Relaxed structures: Cs2AgCl

In Cs2AgCl, every Ag atom was replaced by Cu or Au. Each began in the structure of Cs2AgCl, and the atoms and the lattice relaxed within its symmetry.

Cs2AgCl (Cmcm), relaxed in r2SCAN+rVV10 (our DFT code):
{"group": "Cmcm", "cell": {"a": 5.02, "b": 27.649, "c": 4.914}, "sites": [["Ag", "4c", 0, 0.4741, 0.75], ["Cl", "4c", 0, 0.1919, 0.75], ["Cs", "4c", 0, 0.0688, 0.75], ["Cs", "4c", 0, 0.3154, 0.75]]}

Cs2AgCl (Cmcm), relaxed in LDA (SIESTA):
{"group": "Cmcm", "cell": {"a": 4.793, "b": 26.781, "c": 4.778}, "sites": [["Ag", "4c", 0, 0.4748, 0.75], ["Cl", "4c", 0, 0.1927, 0.75], ["Cs", "4c", 0, 0.0696, 0.75], ["Cs", "4c", 0, 0.3163, 0.75]]}

Cs2CuCl (Cmcm), relaxed in PBEsol (our DFT code):
{"group": "Cmcm", "cell": {"a": 5.033, "b": 27.601, "c": 4.616}, "sites": [["Cl", "4c", 0, 0.1912, 0.25], ["Cs", "4c", 0, 0.0657, 0.25], ["Cs", "4c", 0, 0.3147, 0.25], ["Cu", "4c", 0, 0.4876, 0.25]]}

Cs2CuCl (Cmcm), relaxed in r2SCAN+rVV10 (our DFT code):
{"group": "Cmcm", "cell": {"a": 5.118, "b": 27.33, "c": 4.597}, "sites": [["Cl", "4c", 0, 0.1923, 0.75], ["Cs", "4c", 0, 0.0667, 0.75], ["Cs", "4c", 0, 0.3172, 0.75], ["Cu", "4c", 0, 0.487, 0.75]]}

Cs2AuCl (Cmcm), relaxed in PBEsol (our DFT code):
{"group": "Cmcm", "cell": {"a": 4.936, "b": 26.742, "c": 4.851}, "sites": [["Au", "4c", 0, 0.4708, 0.25], ["Cl", "4c", 0, 0.1904, 0.25], ["Cs", "4c", 0, 0.0645, 0.25], ["Cs", "4c", 0, 0.3178, 0.25]]}

Cs2AuCl (Cmcm), relaxed in r2SCAN+rVV10 (our DFT code):
{"group": "Cmcm", "cell": {"a": 4.951, "b": 26.707, "c": 4.869}, "sites": [["Au", "4c", 0, 0.4681, 0.75], ["Cl", "4c", 0, 0.191, 0.75], ["Cs", "4c", 0, 0.0648, 0.75], ["Cs", "4c", 0, 0.3191, 0.75]]}

Cs2AuCl (Cmcm), relaxed in LDA (SIESTA):
{"group": "Cmcm", "cell": {"a": 4.763, "b": 25.944, "c": 4.736}, "sites": [["Au", "4c", 0, 0.4682, 0.75], ["Cl", "4c", 0, 0.1916, 0.75], ["Cs", "4c", 0, 0.0658, 0.75], ["Cs", "4c", 0, 0.3194, 0.75]]}

Cs2CuCl (Cmcm), held on the lattice of Cs2AgCl, relaxed in r2SCAN (our DFT code):
{"group": "Cmcm", "cell": {"a": 5.096, "b": 28.137, "c": 4.984}, "sites": [["Cl", "4c", 0, 0.1912, 0.75], ["Cs", "4c", 0, 0.066, 0.75], ["Cs", "4c", 0, 0.314, 0.75], ["Cu", "4c", 0, 0.4889, 0.75]]}

Cs2CuCl (Cmcm), held on the lattice of Cs2AgCl, relaxed in PBEsol (our DFT code):
{"group": "Cmcm", "cell": {"a": 4.966, "b": 27.783, "c": 4.918}, "sites": [["Cl", "4c", 0, 0.1911, 0.75], ["Cs", "4c", 0, 0.0657, 0.75], ["Cs", "4c", 0, 0.3136, 0.75], ["Cu", "4c", 0, 0.489, 0.75]]}

Cs2CuCl (Cmcm), held on the lattice of Cs2AgCl, relaxed in r2SCAN+rVV10 (our DFT code):
{"group": "Cmcm", "cell": {"a": 5.019, "b": 27.652, "c": 4.917}, "sites": [["Cl", "4c", 0, 0.1919, 0.25], ["Cs", "4c", 0, 0.0666, 0.25], ["Cs", "4c", 0, 0.3156, 0.25], ["Cu", "4c", 0, 0.4882, 0.25]]}
